Relaxed structures: C6H9NO4S

Hydrostatic pressure was applied to C6H9NO4S. The atoms and the lattice relaxed at each pressure.

C6H9NO4S (P21/c), relaxed in HSE06+D3 (VASP):
{"group": "P2_1/c", "cell": {"a": 10.133, "b": 7.029, "c": 11.368, "beta": 99.82}, "sites": [["C", "4e", 0.3474, 0.7212, 0.385], ["C", "4e", 0.3836, 0.6216, 0.2897], ["C", "4e", 0.3852, 0.138, 0.1153], ["C", "4e", 0.4226, 0.2331, 0.0188], ["C", "4e", 0.4442, 0.7261, 0.9809], ["C", "4e", 0.4829, 0.0801, 0.2102], ["H", "4e", 0.0363, 0.7434, 0.064], ["H", "4e", 0.0457, 0.0902, 0.866], ["H", "4e", 0.0858, 0.1775, 0.3622], ["H", "4e", 0.1228, 0.1957, 0.989], ["H", "4e", 0.233, 0.0444, 0.1854], ["H", "4e", 0.308, 0.5787, 0.2151], ["H", "4e", 0.3476, 0.2246, 0.4439], ["H", "4e", 0.4144, 0.6516, 0.055], ["H", "4e", 0.4535, 0.0017, 0.2834], ["N", "4e", 0.0538, 0.2159, 0.9127], ["O", "4e", 0.093, 0.6549, 0.3267], ["O", "4e", 0.1689, 0.648, 0.0003], ["O", "4e", 0.1721, 0.5271, 0.804], ["O", "4e", 0.2536, 0.104, 0.1119], ["S", "4e", 0.1832, 0.6978, 0.8796]]}

C6H9NO4S (P21/c), relaxed in rVV10 (our DFT code):
{"group": "P2_1/c", "cell": {"a": 10.285, "b": 7.039, "c": 11.388, "beta": 100.78}, "sites": [["C", "4e", 0.3481, 0.72, 0.3848], ["C", "4e", 0.3818, 0.6207, 0.2881], ["C", "4e", 0.3869, 0.1355, 0.1152], ["C", "4e", 0.422, 0.2312, 0.0176], ["C", "4e", 0.4458, 0.7274, 0.9821], ["C", "4e", 0.4856, 0.0782, 0.2116], ["H", "4e", 0.0371, 0.7435, 0.0639], ["H", "4e", 0.0443, 0.0892, 0.866], ["H", "4e", 0.0843, 0.1766, 0.3626], ["H", "4e", 0.1224, 0.1956, 0.9909], ["H", "4e", 0.2367, 0.0427, 0.1866], ["H", "4e", 0.3054, 0.5791, 0.2126], ["H", "4e", 0.3457, 0.2266, 0.4423], ["H", "4e", 0.4175, 0.6528, 0.0568], ["H", "4e", 0.4577, 0.5, 0.7856], ["N", "4e", 0.0526, 0.2159, 0.9134], ["O", "4e", 0.0907, 0.6548, 0.3234], ["O", "4e", 0.1715, 0.6475, 0.0038], ["O", "4e", 0.1723, 0.5202, 0.8037], ["O", "4e", 0.2556, 0.1006, 0.1111], ["S", "4e", 0.1838, 0.697, 0.8797]]}

C6H9NO4S (P21/c), relaxed in r2SCAN+D3(BJ) (our DFT code):
{"group": "P2_1/c", "cell": {"a": 10.158, "b": 7.023, "c": 11.345, "beta": 100.31}, "sites": [["C", "4e", 0.3467, 0.7217, 0.3853], ["C", "4e", 0.3821, 0.6226, 0.2893], ["C", "4e", 0.3867, 0.1353, 0.1135], ["C", "4e", 0.4232, 0.2313, 0.0167], ["C", "4e", 0.4439, 0.7261, 0.9823], ["C", "4e", 0.4846, 0.0793, 0.21], ["H", "4e", 0.038, 0.7386, 0.0649], ["H", "4e", 0.0416, 0.0944, 0.8642], ["H", "4e", 0.083, 0.1738, 0.3602], ["H", "4e", 0.1212, 0.1992, 0.9874], ["H", "4e", 0.2363, 0.0402, 0.1829], ["H", "4e", 0.3061, 0.5811, 0.2139], ["H", "4e", 0.3474, 0.2278, 0.4412], ["H", "4e", 0.4144, 0.6514, 0.0564], ["H", "4e", 0.4555, 0.0011, 0.2834], ["N", "4e", 0.0513, 0.22, 0.9112], ["O", "4e", 0.0906, 0.6549, 0.3276], ["O", "4e", 0.1697, 0.5255, 0.7995], ["O", "4e", 0.1701, 0.6389, 0.0006], ["O", "4e", 0.2555, 0.0986, 0.1085], ["S", "4e", 0.1823, 0.6951, 0.8789]]}

C6H9NO4S (P21/c), relaxed in r2SCAN+D3(BJ)-ATM (our DFT code):
{"group": "P2_1/c", "cell": {"a": 10.184, "b": 7.036, "c": 11.363, "beta": 100.2}, "sites": [["C", "4e", 0.3467, 0.7211, 0.3846], ["C", "4e", 0.3824, 0.6218, 0.2889], ["C", "4e", 0.3871, 0.1358, 0.1142], ["C", "4e", 0.4238, 0.2319, 0.0177], ["C", "4e", 0.4435, 0.7262, 0.9814], ["C", "4e", 0.4846, 0.0792, 0.2104], ["H", "4e", 0.0368, 0.7399, 0.0648], ["H", "4e", 0.0438, 0.0946, 0.8645], ["H", "4e", 0.0842, 0.1735, 0.3609], ["H", "4e", 0.1221, 0.1994, 0.9878], ["H", "4e", 0.2368, 0.0406, 0.1835], ["H", "4e", 0.3067, 0.5799, 0.2139], ["H", "4e", 0.3484, 0.2266, 0.4425], ["H", "4e", 0.4139, 0.6515, 0.0553], ["H", "4e", 0.4554, 0.0011, 0.2837], ["N", "4e", 0.0527, 0.2199, 0.9115], ["O", "4e", 0.0911, 0.6535, 0.3261], ["O", "4e", 0.1691, 0.643, 0.9999], ["O", "4e", 0.1704, 0.5269, 0.8], ["O", "4e", 0.256, 0.1, 0.1096], ["S", "4e", 0.1824, 0.6971, 0.8784]]}

C6H9NO4S (P21/c), at 2 GPa, relaxed in HSE06+D3 (VASP):
{"group": "P2_1/c", "cell": {"a": 9.899, "b": 6.767, "c": 11.216, "beta": 101.39}, "sites": [["C", "4e", 0.3462, 0.7248, 0.3894], ["C", "4e", 0.378, 0.6239, 0.2907], ["C", "4e", 0.3825, 0.1322, 0.1121], ["C", "4e", 0.4158, 0.2275, 0.0121], ["C", "4e", 0.4488, 0.7265, 0.9879], ["C", "4e", 0.4863, 0.0774, 0.2095], ["H", "4e", 0.0316, 0.0703, 0.8691], ["H", "4e", 0.0492, 0.7443, 0.0678], ["H", "4e", 0.0766, 0.1927, 0.3576], ["H", "4e", 0.1134, 0.1885, 0.9912], ["H", "4e", 0.23, 0.0447, 0.1878], ["H", "4e", 0.2979, 0.5841, 0.2138], ["H", "4e", 0.336, 0.234, 0.4351], ["H", "4e", 0.4213, 0.6514, 0.0643], ["H", "4e", 0.4593, 0.5024, 0.7849], ["N", "4e", 0.0419, 0.2048, 0.912], ["O", "4e", 0.0814, 0.6747, 0.3338], ["O", "4e", 0.1734, 0.505, 0.8065], ["O", "4e", 0.1749, 0.6208, 0.008], ["O", "4e", 0.2488, 0.0925, 0.1092], ["S", "4e", 0.1822, 0.6796, 0.8855]]}

C6H9NO4S (P21/c), at 2 GPa, relaxed in rVV10 (our DFT code):
{"group": "P2_1/c", "cell": {"a": 10.107, "b": 6.73, "c": 11.287, "beta": 102.83}, "sites": [["C", "4e", 0.351, 0.7202, 0.3887], ["C", "4e", 0.3804, 0.6198, 0.289], ["C", "4e", 0.3806, 0.1328, 0.1118], ["C", "4e", 0.4119, 0.2276, 0.011], ["C", "4e", 0.4539, 0.7297, 0.9887], ["C", "4e", 0.4847, 0.0761, 0.2107], ["H", "4e", 0.0276, 0.0804, 0.8691], ["H", "4e", 0.0535, 0.7355, 0.0674], ["H", "4e", 0.0708, 0.1792, 0.3589], ["H", "4e", 0.1098, 0.1994, 0.9935], ["H", "4e", 0.2312, 0.0441, 0.1873], ["H", "4e", 0.3, 0.579, 0.2112], ["H", "4e", 0.3313, 0.2321, 0.4335], ["H", "4e", 0.4274, 0.6559, 0.0655], ["H", "4e", 0.4587, 0.5027, 0.7865], ["N", "4e", 0.0373, 0.2162, 0.9132], ["O", "4e", 0.0854, 0.6617, 0.3314], ["O", "4e", 0.173, 0.5062, 0.8038], ["O", "4e", 0.1825, 0.6254, 0.0099], ["O", "4e", 0.2474, 0.0958, 0.1081], ["S", "4e", 0.1866, 0.6867, 0.8846]]}

C6H9NO4S (P21/c), at 2 GPa, relaxed in r2SCAN+D3(BJ) (our DFT code):
{"group": "P2_1/c", "cell": {"a": 9.792, "b": 6.769, "c": 11.235, "beta": 101.57}, "sites": [["C", "4e", 0.3462, 0.7313, 0.3921], ["C", "4e", 0.3769, 0.6298, 0.2929], ["C", "4e", 0.381, 0.1263, 0.1072], ["C", "4e", 0.4133, 0.2239, 0.0074], ["C", "4e", 0.4505, 0.7243, 0.9917], ["C", "4e", 0.4862, 0.0778, 0.2064], ["H", "4e", 0.0215, 0.0698, 0.8682], ["H", "4e", 0.0557, 0.7376, 0.0717], ["H", "4e", 0.0712, 0.1967, 0.3517], ["H", "4e", 0.1075, 0.1919, 0.9876], ["H", "4e", 0.2294, 0.0355, 0.1826], ["H", "4e", 0.2956, 0.5934, 0.2154], ["H", "4e", 0.332, 0.2416, 0.4298], ["H", "4e", 0.4232, 0.648, 0.0676], ["H", "4e", 0.4596, 0.503, 0.7816], ["N", "4e", 0.0349, 0.206, 0.9084], ["O", "4e", 0.0757, 0.6819, 0.3423], ["O", "4e", 0.17, 0.5012, 0.8018], ["O", "4e", 0.1766, 0.5974, 0.0094], ["O", "4e", 0.2467, 0.0773, 0.1023], ["S", "4e", 0.1806, 0.6694, 0.8877]]}

C6H9NO4S (P21/c), at 2 GPa, relaxed in r2SCAN+D3(BJ)-ATM (our DFT code):
{"group": "P2_1/c", "cell": {"a": 9.818, "b": 6.783, "c": 11.246, "beta": 101.54}, "sites": [["C", "4e", 0.3462, 0.7306, 0.3915], ["C", "4e", 0.377, 0.6291, 0.2925], ["C", "4e", 0.3816, 0.1263, 0.1079], ["C", "4e", 0.4139, 0.224, 0.0083], ["C", "4e", 0.4502, 0.7245, 0.9908], ["C", "4e", 0.4865, 0.0772, 0.2069], ["H", "4e", 0.0226, 0.0703, 0.8686], ["H", "4e", 0.0542, 0.7374, 0.071], ["H", "4e", 0.0728, 0.1968, 0.3531], ["H", "4e", 0.1083, 0.1905, 0.9884], ["H", "4e", 0.23, 0.0358, 0.1831], ["H", "4e", 0.2959, 0.5926, 0.2152], ["H", "4e", 0.3329, 0.2408, 0.431], ["H", "4e", 0.423, 0.648, 0.0666], ["H", "4e", 0.46, 0.5034, 0.7819], ["N", "4e", 0.0361, 0.2059, 0.9093], ["O", "4e", 0.0766, 0.6811, 0.3405], ["O", "4e", 0.1705, 0.5014, 0.8022], ["O", "4e", 0.1762, 0.6007, 0.009], ["O", "4e", 0.2476, 0.0774, 0.103], ["S", "4e", 0.1808, 0.6706, 0.887]]}
